Relaxed structures: Y3ZnGa2

One point defect at a time was put into Y3ZnGa2: Y-on-Zn antisite; Y vacancy (next to 5 Ga and 3 Zn); Y vacancy (next to 7 Ga and 1 Zn). The perfect cell has 36 atoms. Its lattice was held, and the atoms relaxed.

Y3ZnGa2 (P-3m1), relaxed in PBEsol:
{"group": "P-3m1", "cell": {"a": 4.981, "c": 12.202}, "sites": [["Ga", "1a", 0, 0, 0], ["Ga", "1b", 0, 0, 0.5], ["Ga", "2d", "1/3", "2/3", 0.6718], ["Y", "2c", 0, 0, 0.2498], ["Y", "2d", "1/3", "2/3", 0.4171], ["Y", "2d", "1/3", "2/3", 0.9175], ["Zn", "2d", "1/3", "2/3", 0.1674]]}

Y3ZnGa2 (P-3m1), relaxed in r2SCAN+rVV10:
{"group": "P-3m1", "cell": {"a": 5.018, "c": 12.297}, "sites": [["Ga", "1a", 0, 0, 0], ["Ga", "1b", 0, 0, 0.5], ["Ga", "2d", "1/3", "2/3", 0.3275], ["Y", "2c", 0, 0, 0.2499], ["Y", "2d", "1/3", "2/3", 0.0821], ["Y", "2d", "1/3", "2/3", 0.5825], ["Zn", "2d", "1/3", "2/3", 0.8321]]}

A neutral Y-on-Zn antisite in Y3ZnGa2 (P-3m1), 36-atom cell, relaxed in r2SCAN:
{"group": "P31m", "cell": {"a": 8.727, "c": 12.345}, "sites": [["Ga", "1a", 0, 0, 0.3282], ["Ga", "2b", "1/3", "2/3", 0.3284], ["Ga", "3c", 0, 0.31, 0.682], ["Ga", "3c", 0, 0.6631, 0.495], ["Ga", "3c", 0, 0.6889, 0.9899], ["Y", "1a", 0, 0, 0.0927], ["Y", "1a", 0, 0, 0.5717], ["Y", "1a", 0, 0, 0.8308], ["Y", "2b", "1/3", "2/3", 0.0848], ["Y", "2b", "1/3", "2/3", 0.5805], ["Y", "3c", 0, 0.3333, 0.4205], ["Y", "3c", 0, 0.3528, 0.9268], ["Y", "3c", 0, 0.6478, 0.7404], ["Y", "3c", 0, 0.6641, 0.2465], ["Zn", "2b", "1/3", "2/3", 0.8321], ["Zn", "3c", 0, 0.3337, 0.1739]]}

A neutral Y-on-Zn antisite in Y3ZnGa2 (P-3m1), 36-atom cell, relaxed in PBEsol:
{"group": "P31m", "cell": {"a": 8.628, "c": 12.202}, "sites": [["Ga", "1a", 0, 0, 0.3291], ["Ga", "2b", "1/3", "2/3", 0.3292], ["Ga", "3c", 0, 0.3133, 0.6792], ["Ga", "3c", 0, 0.664, 0.4954], ["Ga", "3c", 0, 0.6861, 0.9918], ["Y", "1a", 0, 0, 0.0931], ["Y", "1a", 0, 0, 0.5721], ["Y", "1a", 0, 0, 0.832], ["Y", "2b", "1/3", "2/3", 0.0846], ["Y", "2b", "1/3", "2/3", 0.5813], ["Y", "3c", 0, 0.3337, 0.4193], ["Y", "3c", 0, 0.3508, 0.9252], ["Y", "3c", 0, 0.6498, 0.7419], ["Y", "3c", 0, 0.6643, 0.2471], ["Zn", "2b", "1/3", "2/3", 0.8325], ["Zn", "3c", 0, 0.333, 0.1729]]}

A neutral Y-on-Zn antisite in Y3ZnGa2 (P-3m1), 36-atom cell, relaxed in r2SCAN+rVV10:
{"group": "P31m", "cell": {"a": 8.692, "c": 12.297}, "sites": [["Ga", "1a", 0, 0, 0.3283], ["Ga", "2b", "1/3", "2/3", 0.3286], ["Ga", "3c", 0, 0.3105, 0.6816], ["Ga", "3c", 0, 0.6633, 0.495], ["Ga", "3c", 0, 0.6885, 0.9902], ["Y", "1a", 0, 0, 0.0928], ["Y", "1a", 0, 0, 0.5718], ["Y", "1a", 0, 0, 0.8309], ["Y", "2b", "1/3", "2/3", 0.0846], ["Y", "2b", "1/3", "2/3", 0.5807], ["Y", "3c", 0, 0.3333, 0.4204], ["Y", "3c", 0, 0.3526, 0.9267], ["Y", "3c", 0, 0.648, 0.7407], ["Y", "3c", 0, 0.6641, 0.2464], ["Zn", "2b", "1/3", "2/3", 0.8322], ["Zn", "3c", 0, 0.3335, 0.1739]]}

A neutral Y vacancy (next to 5 Ga and 3 Zn) in Y3ZnGa2 (P-3m1), 36-atom cell, relaxed in r2SCAN:
{"group": "P31m", "cell": {"a": 8.727, "c": 12.345}, "sites": [["Ga", "1a", 0, 0, 0.0457], ["Ga", "1a", 0, 0, 0.4428], ["Ga", "2b", "1/3", "2/3", 0.5051], ["Ga", "2b", "1/3", "2/3", 0.9966], ["Ga", "3c", 0, 0.2851, 0.3189], ["Ga", "3c", 0, 0.6625, 0.6729], ["Y", "1a", 0, 0, 0.7528], ["Y", "2b", "1/3", "2/3", 0.2516], ["Y", "2b", "1/3", "2/3", 0.7506], ["Y", "3c", 0, 0.3144, 0.5792], ["Y", "3c", 0, 0.353, 0.0826], ["Y", "3c", 0, 0.6447, 0.418], ["Y", "3c", 0, 0.683, 0.9227], ["Zn", "3c", 0, 0.339, 0.8313], ["Zn", "3c", 0, 0.7402, 0.184]]}

A neutral Y vacancy (next to 5 Ga and 3 Zn) in Y3ZnGa2 (P-3m1), 36-atom cell, relaxed in PBEsol:
{"group": "P31m", "cell": {"a": 8.628, "c": 12.202}, "sites": [["Ga", "1a", 0, 0, 0.0454], ["Ga", "1a", 0, 0, 0.4433], ["Ga", "2b", "1/3", "2/3", 0.5062], ["Ga", "2b", "1/3", "2/3", 0.9957], ["Ga", "3c", 0, 0.2852, 0.3198], ["Ga", "3c", 0, 0.6603, 0.6721], ["Y", "1a", 0, 0, 0.7518], ["Y", "2b", "1/3", "2/3", 0.2514], ["Y", "2b", "1/3", "2/3", 0.7512], ["Y", "3c", 0, 0.314, 0.5798], ["Y", "3c", 0, 0.354, 0.0831], ["Y", "3c", 0, 0.6443, 0.4174], ["Y", "3c", 0, 0.6836, 0.9222], ["Zn", "3c", 0, 0.3417, 0.8317], ["Zn", "3c", 0, 0.7401, 0.1835]]}

A neutral Y vacancy (next to 5 Ga and 3 Zn) in Y3ZnGa2 (P-3m1), 36-atom cell, relaxed in r2SCAN+rVV10:
{"group": "P31m", "cell": {"a": 8.692, "c": 12.297}, "sites": [["Ga", "1a", 0, 0, 0.0465], ["Ga", "1a", 0, 0, 0.442], ["Ga", "2b", "1/3", "2/3", 0.5056], ["Ga", "2b", "1/3", "2/3", 0.9962], ["Ga", "3c", 0, 0.284, 0.3189], ["Ga", "3c", 0, 0.6618, 0.6728], ["Y", "1a", 0, 0, 0.7529], ["Y", "2b", "1/3", "2/3", 0.2514], ["Y", "2b", "1/3", "2/3", 0.7508], ["Y", "3c", 0, 0.3136, 0.5792], ["Y", "3c", 0, 0.3539, 0.0828], ["Y", "3c", 0, 0.6437, 0.4177], ["Y", "3c", 0, 0.6837, 0.9228], ["Zn", "3c", 0, 0.3398, 0.8313], ["Zn", "3c", 0, 0.7408, 0.1841]]}

A neutral Y vacancy (next to 7 Ga and 1 Zn) in Y3ZnGa2 (P-3m1), 36-atom cell, relaxed in r2SCAN:
{"group": "P31m", "cell": {"a": 8.727, "c": 12.345}, "sites": [["Ga", "1a", 0, 0, 0.3085], ["Ga", "2b", "1/3", "2/3", 0.3372], ["Ga", "3c", 0, 0.3634, 0.6747], ["Ga", "3c", 0, 0.6345, 0.4959], ["Ga", "3c", 0, 0.6751, 0.997], ["Y", "1a", 0, 0, 0.0781], ["Y", "2b", "1/3", "2/3", 0.0829], ["Y", "2b", "1/3", "2/3", 0.5827], ["Y", "3c", 0, 0.2826, 0.4337], ["Y", "3c", 0, 0.3495, 0.9149], ["Y", "3c", 0, 0.6476, 0.2525], ["Y", "3c", 0, 0.7095, 0.7348], ["Zn", "1a", 0, 0, 0.85], ["Zn", "2b", "1/3", "2/3", 0.824], ["Zn", "3c", 0, 0.3184, 0.1722]]}

A neutral Y vacancy (next to 7 Ga and 1 Zn) in Y3ZnGa2 (P-3m1), 36-atom cell, relaxed in PBEsol:
{"group": "P31m", "cell": {"a": 8.628, "c": 12.202}, "sites": [["Ga", "1a", 0, 0, 0.3094], ["Ga", "2b", "1/3", "2/3", 0.3377], ["Ga", "3c", 0, 0.3611, 0.6738], ["Ga", "3c", 0, 0.6357, 0.4961], ["Ga", "3c", 0, 0.6744, 0.9969], ["Y", "1a", 0, 0, 0.0783], ["Y", "2b", "1/3", "2/3", 0.083], ["Y", "2b", "1/3", "2/3", 0.5833], ["Y", "3c", 0, 0.2854, 0.4321], ["Y", "3c", 0, 0.3479, 0.9152], ["Y", "3c", 0, 0.6487, 0.2518], ["Y", "3c", 0, 0.7064, 0.7364], ["Zn", "1a", 0, 0, 0.8495], ["Zn", "2b", "1/3", "2/3", 0.8247], ["Zn", "3c", 0, 0.319, 0.1719]]}

A neutral Y vacancy (next to 7 Ga and 1 Zn) in Y3ZnGa2 (P-3m1), 36-atom cell, relaxed in r2SCAN+rVV10:
{"group": "P31m", "cell": {"a": 8.692, "c": 12.297}, "sites": [["Ga", "1a", 0, 0, 0.3084], ["Ga", "2b", "1/3", "2/3", 0.3375], ["Ga", "3c", 0, 0.3636, 0.6746], ["Ga", "3c", 0, 0.6342, 0.4958], ["Ga", "3c", 0, 0.6754, 0.9968], ["Y", "1a", 0, 0, 0.0782], ["Y", "2b", "1/3", "2/3", 0.083], ["Y", "2b", "1/3", "2/3", 0.5829], ["Y", "3c", 0, 0.2826, 0.4336], ["Y", "3c", 0, 0.3497, 0.9151], ["Y", "3c", 0, 0.6474, 0.2522], ["Y", "3c", 0, 0.7098, 0.7349], ["Zn", "1a", 0, 0, 0.8503], ["Zn", "2b", "1/3", "2/3", 0.8239], ["Zn", "3c", 0, 0.3182, 0.1723]]}
